Trigonal YMg2B6 from first principles

This crystal was built from YB2 (P6/mmm) by replacing 66.7% of the Y by Mg in an ordered pattern.

Structure relaxed by PBEsol in the program VASP. Relaxed separately: the machine-learned potential PET-OMAD-S.

Computing times, on virtual CPUs of a shared server
Method | k-points | One run
PBEsol (VASP) | 7×7×7 | 66 s on 1 CPU
PET-OMAD-S | n/a | under 1 s on 1 CPU
One run is the wall time to compute the 9-atom cell from scratch, at fixed geometry with those k-points, plus any analysis of its bands, orbitals and charges, which differs between methods.

The thermal expansion is from quasi-harmonic theory to first order, for the perfect crystal. Against 85 measured crystals, PBEsol's mean coefficient was typically 8% off in insulators and 12% in metals, mostly too low, and one time in ten a quarter off or more. The phonons were computed in supercells, with k-meshes of their own and a smearing of 0.3 eV. The learned potential's expansion is only a rough guide: typically 10% off PBEsol's, and at times a third or more. A metal's electrons add a small part, which the learned potential leaves out. The heat capacity is that of harmonic phonons and any free electrons at the static lattice, with the work of expansion. Against 97 measured crystals, PBEsol's heat capacity was typically 1.5% off, and one time in ten 5% or more.

The crystal is trigonal, R-3m (No. 166, hexagonal axes), with a = 5.424 Å, c = 11.014 Å. Its sites are B 18g (0, 0.3322, 1/2); Y 3a (0, 0, 0); Mg 6c (0, 0, 0.3325).

Method | Formation energy (eV/atom) | Volume per atom (Å³) | Mean linear thermal expansion coefficient at 300 K (10⁻⁶/K) | Heat capacity at constant pressure at 300 K (J/(K·mol of atoms))
PBEsol | −0.279 | 10.39 | 7.42 | 17.1
PET-OMAD-S | −0.266 | 10.41 | 7.27 | 17.0

It has no band gap in PBEsol, and the states at the Fermi level are mainly B p and Y d.

At 0 K, PBEsol finds no imaginary vibration at the zone centre. Its PBEsol energy of mixing from YB2 and MgB2 in the P6/mmm structure is +24 meV/atom.